Relaxed structures: MgCdSn2O6

The amount of N in MgCdSn2O6 was varied, by putting it in place of one O atom (4-fold site) in cells of 20 and 10 atoms. In each cell the atoms and the lattice relaxed.

N substituting for O (4-fold site) in MgCdSn2O6 (R3), 8.33% N, spin-polarized, relaxed in PBEsol (VASP):
20
Lattice="-5.4276 0.0134 -0.0455 -2.7022 -4.6668 -0.0249 2.7994 -1.5602 9.6902" pbc="T T T"
Mg -2.637 -1.564 0.341
O -4.534 -1.653 1.236
O -4.528 -4.571 1.286
O -1.633 -3.083 1.322
Sn -2.657 -4.668 2.142
Sn -5.368 -3.11 2.584
O -6.535 -4.485 3.55
O -3.605 -3.417 3.581
O -0.553 -1.436 3.616
Cd -2.66 -1.551 4.286
Mg -2.666 -4.663 5.154
O -4.547 -4.757 6.066
O -1.853 -3.011 6.064
O 1.067 -1.531 6.152
Sn 0.017 -3.117 6.976
Sn -2.69 -1.552 7.416
O -3.814 -2.957 8.404
N -0.884 -1.814 8.415
O -0.58 -4.529 8.455
Cd -2.644 -4.668 9.156

N substituting for O (4-fold site) in MgCdSn2O6 (R3), 16.7% N, spin-polarized, relaxed in PBEsol (VASP):
10
Lattice="-5.4479 0.0406 -0.1056 -2.6889 -4.673 -0.0578 0.1184 -3.1238 4.8387" pbc="T T T"
Mg -2.637 -1.555 0.313
O -4.565 -1.616 1.148
O -4.536 -4.574 1.191
O -1.631 -3.076 1.32
Sn -2.672 -4.688 2.105
Sn -5.383 -3.096 2.513
O -6.518 -4.509 3.466
N -3.577 -3.348 3.52
O -3.246 -6.106 3.567
Cd -5.328 -6.213 4.235
